Computed properties of Ti2VCN2 (I4/mmm)

Ti2VCN2 was modelled from Ti2HfCN2 (I4/mmm; itself made from TiN by substitution) by replacing Hf by V.

The DFT code relaxed the cell in PBEsol, with the DFT code's soft PAW datasets, plane waves to 420 eV, Gaussian smearing of 0.1 eV. A copy was also relaxed with the machine-learned potential PET-OMat-S.

Computing times, on virtual CPUs of a shared Intel Xeon (Granite Rapids) server
Method | k-points | One run
PBEsol | 11×11×11 | 28 s on 1 CPU
r2SCAN | 11×11×11 | 23 s on 1 CPU
PET-OMat-S | n/a | under 1 s on 1 CPU
One run is the wall time to compute the 6-atom cell from scratch, at fixed geometry with those k-points, plus any analysis of its bands, orbitals and charges, which differs between methods.

The formation energy's elemental references include diamond-cubic C. The plasma energy is the unscreened one, from the bands' slopes on the Fermi surface, which was sampled on a fine grid of its own, and not on the k-mesh. It is not the plasmon's energy, which is shifted by transitions between bands. Among metals that have been measured, Drude fits to optical data mostly come within 10% of such values for simple and noble metals. They are up to about 40% lower for transition metals and their compounds, and lower still for strongly correlated ones. The mean over directions is a root mean square, and can be far from the value in any one direction: here the values in the basal plane and along c differ by a factor of up to 2.4. The resistivity is only the part that phonons cause in a perfect, ordered crystal, by the Boltzmann equation with harmonic phonons and no thermal expansion. In tests, half of 39 compounds measured 1.2 to 2 times PBEsol's, in part from their defects. A third measured more, carbides often several times as much, and a few somewhat less. The mean over directions is the inverse of the mean conductivity, and is near a polycrystal's value.

data_Ti2VCN2
_symmetry_space_group_name_H-M 'I4/mmm'
_symmetry_Int_Tables_number 139
_cell_length_a 2.943
_cell_length_b 2.943
_cell_length_c 12.663
_cell_angle_alpha 90
_cell_angle_beta 90
_cell_angle_gamma 90
loop_
_atom_site_label
_atom_site_fract_x
_atom_site_fract_y
_atom_site_fract_z
C1 0 0 0.5
N1 0 0 0.1668
Ti1 0 0 0.3376
V1 0 0 0

Formation energy (eV/atom): PBEsol gives −1.443, PET-OMat-S gives −1.319
Volume per atom (Å³): PBEsol gives 9.14, PET-OMat-S gives 9.48
Resistivity from phonons at 300 K (mean over directions), in μΩ cm: PBEsol gives 24.4
Drude plasma energy (mean over directions), in eV: PBEsol gives 5.76

It has no band gap in PBEsol, and the states at the Fermi level are mainly V d and Ti d.

At 0 K, PBEsol finds no imaginary vibration in a supercell of 162 atoms, though PET-OMat-S finds it unstable, with imaginary vibration in a supercell of 24 atoms (down to 70i cm⁻¹).